Relaxed structures: Y4RuIr

In Y4RuIr, one Y atom in 16 (12-fold site) was replaced by Tb or Ta. All runs used one cell of 24 atoms, in which the atoms and the lattice relaxed.

Ta substituting for Y (12-fold site) in Y4RuIr (C2/c), 1 in 16, relaxed in r2SCAN:
24
Lattice="-0.5081 -6.4929 -5.2027 -1.3129 6.482 -5.0457 8.9656 -0.5532 0.0459" pbc="T T T"
Y 0.052 -0.712 -9.088
Y 3.465 -1.489 -8.866
Ru 6.229 -0.517 -8.86
Y 4.445 1.856 -8.165
Y 6.304 -2.873 -7.117
Ir 0.115 -1.79 -6.47
Y 7.305 0.336 -6.415
Y 1.782 0.638 -6.433
Ru 4.537 -0.261 -6.31
Ir 4.139 3.915 -6.175
Y 2.821 -2.395 -5.596
Y 6.889 3.628 -5.485
Y 0.167 -4.187 -4.702
Ta 4.325 1.709 -4.693
Ir 2.905 -4.709 -3.934
Y 5.415 -1.228 -3.772
Ru 2.716 -0.037 -3.836
Y -0.083 -0.858 -3.749
Ir 6.738 1.291 -3.728
Y 0.932 2.336 -3.121
Y 2.674 -2.461 -1.993
Y 3.787 0.859 -1.454
Ru 0.945 0.027 -1.338
Y 7.13 0.155 -1.13

Ta substituting for Y (12-fold site) in Y4RuIr (C2/c), 1 in 16, relaxed in PBEsol:
24
Lattice="-0.5592 -6.396 -5.1408 -1.3136 6.4069 -5.0256 8.8279 -0.5206 0.1165" pbc="T T T"
Y -0.015 -0.711 -9.01
Y 3.316 -1.408 -8.73
Ru 6.065 -0.471 -8.733
Y 4.336 1.884 -8.049
Y 6.139 -2.776 -6.996
Ir 0.074 -1.758 -6.405
Y 7.166 0.393 -6.307
Y 1.702 0.649 -6.339
Ru 4.429 -0.233 -6.225
Ir 4.016 3.932 -6.095
Y 2.749 -2.365 -5.509
Y 6.741 3.635 -5.39
Y 0.122 -4.127 -4.653
Ta 4.223 1.73 -4.616
Ir 2.837 -4.676 -3.861
Ru 2.64 -0.05 -3.774
Y 5.313 -1.19 -3.703
Y -0.137 -0.844 -3.709
Ir 6.625 1.315 -3.643
Y 0.908 2.311 -3.089
Y 2.586 -2.436 -1.967
Y 3.722 0.833 -1.418
Ru 0.912 0.033 -1.323
Y 6.99 0.215 -1.055

Ta substituting for Y (12-fold site) in Y4RuIr (C2/c), 1 in 16, relaxed in HSE06:
24
Lattice="-0.5053 -6.4889 -5.2027 -1.3144 6.4694 -5.0341 8.988 -0.5539 0.0403" pbc="T T T"
Y 0.055 -0.714 -9.082
Y 3.49 -1.487 -8.861
Ru 6.255 -0.518 -8.856
Y 4.453 1.835 -8.132
Y 6.331 -2.877 -7.138
Ir 0.122 -1.795 -6.464
Y 7.312 0.308 -6.42
Y 1.789 0.618 -6.435
Ru 4.544 -0.261 -6.293
Ir 4.147 3.907 -6.162
Y 2.841 -2.398 -5.594
Y 6.89 3.621 -5.471
Y 0.173 -4.191 -4.715
Ta 4.32 1.696 -4.683
Ir 2.906 -4.695 -3.933
Y 5.434 -1.22 -3.772
Ru 2.729 -0.038 -3.839
Y -0.069 -0.839 -3.745
Ir 6.747 1.284 -3.736
Y 0.958 2.322 -3.098
Y 2.695 -2.447 -2.002
Y 3.797 0.843 -1.462
Ru 0.944 0.013 -1.331
Y 7.157 0.151 -1.135
